Orthorhombic CoNi3Cu3 from first principles

The starting structure is that of Cu (Fm-3m), with 1/7 of the Cu replaced by Co and 3/7 of the Cu replaced by Ni in one ordered arrangement.

Method
Structure relaxed by r2SCAN in the program VASP. Also run on that structure: OFR2 (VASP). Relaxed separately: PBEsol (VASP) and the machine-learned potential PET-OMat-S.

Computing times, on virtual CPUs of a shared Intel Xeon server
Method | k-points | One run
r2SCAN (VASP) | 14×14×14 | not given
PBEsol (VASP) | 14×14×14 | not given
OFR2 (VASP) | 14×14×14 | not given
PET-OMat-S | n/a | under 1 s on 1 CPU
PBEsol+DMFT (w2dynamics) | 14×14×14 | 17 min on 16 CPUs
One run is the wall time to compute the 7-atom cell from scratch, at fixed geometry with those k-points, plus any analysis of its bands, orbitals and charges, which differs between methods. DMFT's k-points and times are for primitive cells, which can have fewer atoms, and one run covers its bands and all the iterations of its loop.

r2SCAN tends to overstate a metal's moments. OFR2 is an orbital-free form of r2SCAN, made for metals, which takes the density's Laplacian in place of the kinetic energy density. The density of states is a broadened average over interpolated bands, and can be 20% or more from the value at the Fermi level itself. The spins were started parallel, and another order may lie lower.

Structure
data_CoNi3Cu3
_symmetry_space_group_name_H-M 'Imm2'
_symmetry_Int_Tables_number 44
_cell_length_a 2.473
_cell_length_b 3.561
_cell_length_c 17.387
_cell_angle_alpha 90
_cell_angle_beta 90
_cell_angle_gamma 90
loop_
_atom_site_label
_atom_site_fract_x
_atom_site_fract_y
_atom_site_fract_z
Co1 0 0 0.2907
Ni1 0 0 0.57
Ni2 0 0 0.856
Ni3 0 0 0.4276
Cu1 0 0 0.9992
Cu2 0 0 0.1421
Cu3 0 0 0.7143

Stability
At 0 K, PET-OMat-S finds no imaginary vibration in a supercell of 56 atoms. In r2SCAN it is unstable against its elements.

Properties
Property | r2SCAN | PBEsol | PET-OMat-S | OFR2
Formation energy (eV/atom) | 0.068 | 0.052 | 0.050 | n/a
Spin moment per atom (μB) | 0.46 | 0.38 | n/a | 0.41
Volume per atom (Å³) | 10.94 | 10.77 | 11.18 | n/a
Bulk modulus (GPa) | n/a | n/a | 175 | n/a
Density of states within 0.4 eV of E_F (states/eV per atom) | 0.94 | 1.14 | n/a | 1.09

It has no band gap in r2SCAN, and the states at the Fermi level are mainly Ni d and Co d. Dynamical mean-field theory (PBEsol+DMFT in w2dynamics; U = 7.3 eV and J = 0.88 eV on Co d; U = 8.5 eV and J = 0.93 eV on Ni d) describes the paramagnet at 600 K. Such results depend on U and J. The paramagnet is a metal whose quasiparticles are damped, so its mass enhancement is rough. It has a mass enhancement of 2.7 and unscreened d moments of up to 1.2 μB.